Relaxed structures: Mg5Zn3O8

One point defect at a time was put into Mg5Zn3O8: O vacancy (site 3 of 4); Mg-on-Zn antisite (site 1 of 2). The perfect cell has 32 atoms. Its lattice was held, and the atoms relaxed.

A neutral O vacancy (site 3 of 4) in Mg5Zn3O8 (P-1), 32-atom cell, relaxed in PBE (VASP):
31
Lattice="-0.0001 -6.0602 0 -6.5927 -1.5151 0.0007 -0.3462 1.515 -7.8644" pbc="T T T"
Zn -0.397 -1.316 -7.67
O -4.823 -3.045 -7.371
O -4.852 -0.029 -7.378
Mg -2.744 -3.052 -6.879
Mg -2.839 -0.003 -6.91
O -0.698 -3.132 -6.39
Mg -5.239 -4.558 -5.925
Mg -5.137 -1.535 -5.908
O -3.145 -4.576 -5.428
O -3.13 -1.524 -5.421
Zn -1.003 -1.306 -5.08
Zn -1.052 -4.534 -4.878
O -5.515 -6.093 -4.493
O -5.502 -3.043 -4.475
Mg -3.436 -3.04 -3.931
Mg -3.462 -0.005 -3.923
O -1.411 -3.048 -3.404
O -1.418 -0.008 -3.403
Zn -5.919 -4.55 -2.975
Zn -5.882 -1.514 -2.971
O -3.791 -4.557 -2.46
O -3.786 -1.527 -2.459
Mg -1.715 -1.537 -1.97
Mg -1.694 -4.541 -1.927
O -6.245 -6.077 -1.479
O -6.245 -3.042 -1.485
Mg -4.216 -6.055 -1.006
Mg -4.188 -3.053 -1.011
O -2.115 -6.088 -0.489
O -2.118 -3.04 -0.486
Zn -0.007 -0.012 -0.006

A neutral Mg-on-Zn antisite (site 1 of 2) in Mg5Zn3O8 (P-1), 32-atom cell, relaxed in PBE (VASP):
32
Lattice="-0.0001 -6.0602 0 -6.5927 -1.5151 0.0007 -0.3462 1.515 -7.8644" pbc="T T T"
O -4.836 -3.03 -7.377
O -4.832 0 -7.372
Mg -2.758 -3.03 -6.869
Mg -2.759 0 -6.87
O -0.694 -3.03 -6.381
O -0.697 0 -6.388
Mg -5.224 -4.546 -5.908
Mg -5.219 -1.514 -5.929
O -3.151 -4.546 -5.406
O -3.144 -1.515 -5.412
Zn -1.052 -4.545 -4.885
Zn -1.051 -1.514 -4.889
O -5.522 -3.009 -4.45
O -5.522 -6.081 -4.448
Mg -3.468 -3.03 -3.932
Mg -3.456 0 -3.928
O -1.425 -3.029 -3.394
O -1.394 -0.001 -3.386
Zn -5.883 -4.545 -2.981
Mg -5.895 -1.515 -2.975
O -3.785 -4.546 -2.45
O -3.821 -1.514 -2.46
Mg -1.723 -4.544 -1.937
Mg -1.735 -1.516 -1.94
O -6.238 -6.079 -1.504
O -6.238 -3.012 -1.507
Mg -4.179 -6.06 -0.988
Mg -4.178 -3.031 -0.992
O -2.11 -6.061 -0.485
O -2.104 -3.03 -0.489
Zn -6.586 -4.544 -0.024
Zn -6.592 -1.516 -0.001
